Relaxed structures: GaAlP2

In GaAlP2, every Ga atom was replaced by B or In. Each began in the structure of GaAlP2, and the atoms and the lattice relaxed within its symmetry.

GaAlP2 (P-4m2), relaxed in AM05 (SIESTA):
{"group": "P-4m2", "cell": {"a": 3.879, "c": 10.962}, "sites": [["Al", "2g", 0, 0.5, 0.3747], ["Ga", "2g", 0, 0.5, 0.8753], ["P", "1b", 0.5, 0.5, 0], ["P", "1c", 0.5, 0.5, 0.5], ["P", "2e", 0, 0, 0.2498]]}

BAlP2 (P-4m2), relaxed in PBEsol (VASP):
{"group": "P-4m2", "cell": {"a": 3.476, "c": 10.362}, "sites": [["Al", "2g", 0, 0.5, 0.3556], ["B", "2g", 0, 0.5, 0.8955], ["P", "1b", 0.5, 0.5, 0], ["P", "1c", 0.5, 0.5, 0.5], ["P", "2e", 0, 0, 0.2081]]}

BAlP2 (P-4m2), relaxed in AM05 (SIESTA):
{"group": "P-4m2", "cell": {"a": 3.497, "c": 10.388}, "sites": [["Al", "2g", 0, 0.5, 0.356], ["B", "2g", 0, 0.5, 0.895], ["P", "1b", 0.5, 0.5, 0], ["P", "1c", 0.5, 0.5, 0.5], ["P", "2e", 0, 0, 0.209]]}

InAlP2 (P-4m2), relaxed in PBEsol (VASP):
{"group": "P-4m2", "cell": {"a": 4.009, "c": 11.341}, "sites": [["Al", "2g", 0, 0.5, 0.3842], ["In", "2g", 0, 0.5, 0.8656], ["P", "1b", 0.5, 0.5, 0], ["P", "1c", 0.5, 0.5, 0.5], ["P", "2e", 0, 0, 0.2702]]}

InAlP2 (P-4m2), relaxed in AM05 (SIESTA):
{"group": "P-4m2", "cell": {"a": 4.031, "c": 11.411}, "sites": [["Al", "2g", 0, 0.5, 0.3843], ["In", "2g", 0, 0.5, 0.8654], ["P", "1b", 0.5, 0.5, 0], ["P", "1c", 0.5, 0.5, 0.5], ["P", "2e", 0, 0, 0.2705]]}

InAlP2 (P-4m2), held on the lattice of GaAlP2, relaxed in PBEsol (VASP):
{"group": "P-4m2", "cell": {"a": 3.859, "c": 10.902}, "sites": [["Al", "2g", 0, 0.5, 0.3847], ["In", "2g", 0, 0.5, 0.865], ["P", "1b", 0.5, 0.5, 0], ["P", "1c", 0.5, 0.5, 0.5], ["P", "2e", 0, 0, 0.2714]]}

InAlP2 (P-4m2), held on the lattice of GaAlP2, relaxed in AM05 (SIESTA):
{"group": "P-4m2", "cell": {"a": 3.879, "c": 10.962}, "sites": [["Al", "2g", 0, 0.5, 0.3849], ["In", "2g", 0, 0.5, 0.8647], ["P", "1b", 0.5, 0.5, 0], ["P", "1c", 0.5, 0.5, 0.5], ["P", "2e", 0, 0, 0.2717]]}
